Relaxed structures: NaZr2TiF11

One point defect at a time was put into NaZr2TiF11: F vacancy (site 2 of 5); Ti interstitial; O interstitial. The perfect cell has 30 atoms. Its lattice was held, and the atoms relaxed.

NaZr2TiF11 (C2/m), spin-polarized, relaxed in r2SCAN:
{"group": "C2/m", "cell": {"a": 9.206, "b": 6.783, "c": 7.842, "beta": 116.37}, "sites": [["F", "2d", 0, 0.5, 0.5], ["F", "4g", 0, 0.3295, 0], ["F", "4i", 0.2348, 0.5, 0.8921], ["F", "4i", 0.2493, 0, 0.6452], ["F", "8j", 0.0136, 0.2065, 0.3059], ["Na", "2a", 0, 0, 0], ["Ti", "2c", 0, 0, 0.5], ["Zr", "4i", 0.0027, 0.5, 0.2329]]}

NaZr2TiF11 (C2/m), spin-polarized, relaxed in PBEsol:
{"group": "C2/m", "cell": {"a": 9.158, "b": 6.789, "c": 7.777, "beta": 116.11}, "sites": [["F", "2d", 0, 0.5, 0.5], ["F", "4g", 0, 0.3289, 0], ["F", "4i", 0.2335, 0.5, 0.8902], ["F", "4i", 0.2461, 0, 0.6417], ["F", "8j", 0.0128, 0.2052, 0.3114], ["Na", "2a", 0, 0, 0], ["Ti", "2c", 0, 0, 0.5], ["Zr", "4i", 0.0046, 0.5, 0.2345]]}

A neutral F vacancy (site 2 of 5) in NaZr2TiF11 (C2/m), 30-atom cell, spin-polarized, relaxed in r2SCAN:
29
Lattice="0 -6.7826 0 1.1316 3.3913 7.0241 -9.2055 0 0.0152" pbc="T T T"
Na 0 -6.781 0
F -4.603 -5.635 0.008
F 0 -4.545 0
Na -4.603 -3.306 0.008
F 0 -2.233 0
F -7.12 0.002 0.72
F -2.54 -3.407 0.764
Zr -0.79 -3.399 1.647
Zr -5.379 0.025 1.618
F -5.467 -2.012 1.976
F -0.924 -5.413 2.148
F -5.553 -4.751 2.152
F -0.98 -1.432 2.196
F -8.123 -3.375 2.482
F -3.533 0.045 2.513
F -1.738 -3.488 3.528
Ti -6.315 -3.355 3.478
F -6.336 -0.097 3.512
Ti -1.759 0.036 3.561
F -4.541 -3.346 4.527
F 0.049 0.016 4.557
F -7.094 1.959 4.843
F -7.15 -2.022 4.891
F -2.521 -1.36 4.887
F -2.607 1.379 5.063
Zr -2.694 -3.366 5.421
Zr -7.284 -0.008 5.393
F -0.954 -3.389 6.319
F -5.534 -0.016 6.275

A neutral F vacancy (site 2 of 5) in NaZr2TiF11 (C2/m), 30-atom cell, spin-polarized, relaxed in PBEsol:
29
Lattice="0 -6.7892 0 1.1467 3.3946 6.9849 -9.1578 0 -0.0123" pbc="T T T"
F -4.579 -5.56 -0.006
F 0 -4.563 0
Na -4.579 -3.148 -0.006
F 0 -2.247 0
Na 0 -0.012 0
F -2.498 -3.439 0.739
F -7.096 0.039 0.778
Zr -5.306 0.015 1.546
Zr -0.785 -3.417 1.656
F -5.487 -2.031 2.034
F -0.935 -5.462 2.179
F -5.534 -4.735 2.177
F -0.999 -1.435 2.227
F -8.061 -3.4 2.471
F -3.484 0.057 2.518
Ti -6.267 -3.374 3.427
F -1.744 -3.508 3.474
F -6.268 -0.114 3.498
Ti -1.744 0.021 3.545
F -4.527 -3.338 4.455
F 0.05 -0.006 4.501
F -7.012 1.96 4.745
F -7.076 -2.068 4.794
F -2.478 -1.341 4.796
F -2.524 1.363 4.939
Zr -7.227 -0.023 5.316
Zr -2.705 -3.38 5.427
F -0.915 -3.356 6.195
F -5.513 -0.045 6.234

A neutral Ti interstitial in NaZr2TiF11 (C2/m), 30-atom cell, spin-polarized, relaxed in r2SCAN (doubtful):
31
Lattice="0 -6.7826 0 1.1316 3.3913 7.0241 -9.2055 0 0.0152" pbc="T T T"
Na -4.703 -3.21 0.018
F -4.26 -5.465 0.106
F 0.003 -2.549 0.185
F -7.169 0.184 0.679
Ti -2.262 -5.347 1.011
F -2.637 -3.32 1.06
Zr -5.488 0.006 1.618
F -0.357 -5.542 1.925
F -5.493 -1.981 2.131
F -5.543 -4.797 2.184
Zr -0.87 -3.376 2.274
F -1.09 -1.271 2.345
F -3.525 0.161 2.386
F -7.975 -3.324 2.546
Ti -1.665 0.355 3.375
F -6.443 -0.064 3.485
Ti -6.26 -3.431 3.573
F -0.548 -3.458 4.386
F 0.102 0.275 4.369
F -4.433 -3.343 4.521
F -2.36 -1.396 4.702
F -7.032 -2.085 4.96
F -2.452 1.313 5.006
F -7.027 1.892 5.029
Zr -2.491 -3.382 5.213
Zr -7.44 -0.121 5.498
F -5.65 -0.185 6.309
F 0.371 -1.373 6.504
Na -7.977 3.18 6.659
F -1.088 3.157 6.809
F -3.708 2.412 6.908

A neutral Ti interstitial in NaZr2TiF11 (C2/m), 30-atom cell, spin-polarized, relaxed in PBEsol:
31
Lattice="0 -6.7892 0 1.1467 3.3946 6.9849 -9.1578 0 -0.0123" pbc="T T T"
F -4.269 -5.481 0.133
F 0.021 -2.582 0.209
F -7.101 0.132 0.669
Ti -2.264 -5.355 1.052
F -2.636 -3.371 1.071
Zr -5.44 -0.023 1.643
F -0.323 -5.535 1.834
F -5.54 -4.849 2.236
Zr -0.831 -3.385 2.231
F -5.448 -2.002 2.192
F -1.08 -1.283 2.341
F -3.471 0.22 2.394
F -7.889 -3.352 2.576
Ti -1.612 0.439 3.234
F -6.438 -0.096 3.47
Ti -6.205 -3.449 3.57
F -0.616 -3.405 4.345
F 0.119 0.317 4.295
F -4.416 -3.38 4.465
F -2.42 -1.369 4.72
F -6.989 -2.106 4.925
F -2.38 1.385 4.881
F -6.976 1.91 4.962
Zr -2.493 -3.338 5.25
Zr -7.415 -0.133 5.421
F -5.609 -0.171 6.193
F 0.327 -1.354 6.443
Na -7.902 3.169 6.649
Na -3.431 0.143 6.662
F -1.041 3.182 6.815
F -3.626 2.387 6.87

A neutral O interstitial in NaZr2TiF11 (C2/m), 30-atom cell, spin-polarized, relaxed in r2SCAN:
31
Lattice="0 -6.7826 0 1.1316 3.3913 7.0241 -9.2055 0 0.0152" pbc="T T T"
Na -4.442 -3.453 0.091
Na -0.134 -0.095 0.243
F -2.208 -3.489 0.463
F -7.108 -0.075 0.822
Zr -5.301 -0.072 1.525
Zr -0.809 -3.6 1.83
F -5.473 -2.106 2.146
O -0.946 -5.529 2.242
F -5.454 -4.826 2.15
F -0.921 -1.523 2.231
F -7.866 -3.484 2.383
F -3.463 -0.106 2.459
F -2.703 -3.466 2.955
Ti -1.593 0.006 3.373
Ti -6.261 -3.466 3.472
F -6.236 -0.074 3.452
F -0.661 -3.465 4.046
F 0.146 -0.112 4.49
F -4.649 -3.453 4.576
F -7.023 -2.089 4.747
F -2.364 -1.425 4.679
F -2.395 1.322 4.729
F -7.033 1.933 4.744
Zr -2.516 -3.442 5.115
Zr -7.206 -0.077 5.415
F -5.394 -0.082 6.123
F -1.141 -3.452 6.498
F -3.488 -2.294 6.895
F -3.496 2.167 6.907
F -7.88 -1.258 7.03
F -7.886 1.07 7.022

A neutral O interstitial in NaZr2TiF11 (C2/m), 30-atom cell, spin-polarized, relaxed in PBEsol:
31
Lattice="0 -6.7892 0 1.1467 3.3946 6.9849 -9.1578 0 -0.0123" pbc="T T T"
F -8.979 -4.652 -0.009
F -8.987 -2.336 0
Na -4.433 -3.461 0.135
Na -0.096 -0.094 0.115
F -2.19 -3.487 0.463
F -7.055 -0.082 0.803
Zr -5.257 -0.076 1.508
Zr -0.786 -3.579 1.819
F -5.409 -4.849 2.123
F -5.422 -2.1 2.118
O -0.947 -5.534 2.237
F -0.929 -1.504 2.231
F -7.835 -3.488 2.328
F -3.408 -0.103 2.447
F -2.678 -3.47 2.922
Ti -1.569 0.019 3.337
Ti -6.222 -3.474 3.439
F -6.195 -0.077 3.423
F -0.64 -3.466 4.005
F 0.132 -0.103 4.444
F -4.598 -3.464 4.556
F -2.335 -1.432 4.64
F -6.996 -2.084 4.715
F -2.347 1.316 4.668
F -7.005 1.925 4.72
Zr -2.499 -3.442 5.069
Zr -7.163 -0.081 5.358
F -5.365 -0.08 6.073
F -1.114 -3.461 6.439
F -3.443 -2.303 6.845
F -3.443 2.169 6.847
